Relaxed structures: YFe2Si2

In YFe2Si2, every Fe atom was replaced by Cu or Au. Each began in the structure of YFe2Si2, and the atoms and the lattice relaxed within its symmetry.

YFe2Si2 (I4/mmm), relaxed in r2SCAN (VASP):
{"group": "I4/mmm", "cell": {"a": 3.955, "c": 9.43}, "sites": [["Fe", "4d", 0, 0.5, 0.25], ["Si", "4e", 0, 0, 0.3626], ["Y", "2a", 0, 0, 0]]}

YFe2Si2 (I4/mmm), relaxed in vdW-DF3-opt2 (Quantum ESPRESSO):
{"group": "I4/mmm", "cell": {"a": 3.941, "c": 9.455}, "sites": [["Fe", "4d", 0, 0.5, 0.25], ["Si", "4e", 0, 0, 0.3653], ["Y", "2a", 0, 0, 0]]}

YFe2Si2 (I4/mmm), relaxed in LDA (Quantum ESPRESSO):
{"group": "I4/mmm", "cell": {"a": 3.884, "c": 9.353}, "sites": [["Fe", "4d", 0, 0.5, 0.25], ["Si", "4e", 0, 0, 0.3653], ["Y", "2a", 0, 0, 0]]}

YCu2Si2 (I4/mmm), relaxed in vdW-DF3-opt2 (Quantum ESPRESSO):
{"group": "I4/mmm", "cell": {"a": 3.958, "c": 9.893}, "sites": [["Cu", "4d", 0, 0.5, 0.25], ["Si", "4e", 0, 0, 0.3815], ["Y", "2a", 0, 0, 0]]}

YCu2Si2 (I4/mmm), relaxed in LDA (Quantum ESPRESSO):
{"group": "I4/mmm", "cell": {"a": 3.897, "c": 9.76}, "sites": [["Cu", "4d", 0, 0.5, 0.25], ["Si", "4e", 0, 0, 0.381], ["Y", "2a", 0, 0, 0]]}

YAu2Si2 (I4/mmm), relaxed in vdW-DF3-opt2 (Quantum ESPRESSO):
{"group": "I4/mmm", "cell": {"a": 4.248, "c": 10.188}, "sites": [["Au", "4d", 0, 0.5, 0.25], ["Si", "4e", 0, 0, 0.3877], ["Y", "2a", 0, 0, 0]]}

YAu2Si2 (I4/mmm), relaxed in LDA (Quantum ESPRESSO):
{"group": "I4/mmm", "cell": {"a": 4.181, "c": 10.056}, "sites": [["Au", "4d", 0, 0.5, 0.25], ["Si", "4e", 0, 0, 0.3872], ["Y", "2a", 0, 0, 0]]}

YAu2Si2 (I4/mmm), held on the lattice of YFe2Si2, relaxed in r2SCAN (VASP):
{"group": "I4/mmm", "cell": {"a": 3.955, "c": 9.43}, "sites": [["Au", "4d", 0, 0.5, 0.25], ["Si", "4e", 0, 0, 0.389], ["Y", "2a", 0, 0, 0]]}

YAu2Si2 (I4/mmm), held on the lattice of YFe2Si2, relaxed in PBEsol (VASP):
{"group": "I4/mmm", "cell": {"a": 3.919, "c": 9.436}, "sites": [["Au", "4d", 0, 0.5, 0.25], ["Si", "4e", 0, 0, 0.3894], ["Y", "2a", 0, 0, 0]]}

YAu2Si2 (I4/mmm), held on the lattice of YFe2Si2, relaxed in vdW-DF3-opt2 (Quantum ESPRESSO):
{"group": "I4/mmm", "cell": {"a": 3.94, "c": 9.458}, "sites": [["Au", "4d", 0, 0.5, 0.25], ["Si", "4e", 0, 0, 0.3896], ["Y", "2a", 0, 0, 0]]}

YAu2Si2 (I4/mmm), held on the lattice of YFe2Si2, relaxed in LDA (Quantum ESPRESSO):
{"group": "I4/mmm", "cell": {"a": 3.883, "c": 9.356}, "sites": [["Au", "4d", 0, 0.5, 0.25], ["Si", "4e", 0, 0, 0.3896], ["Y", "2a", 0, 0, 0]]}
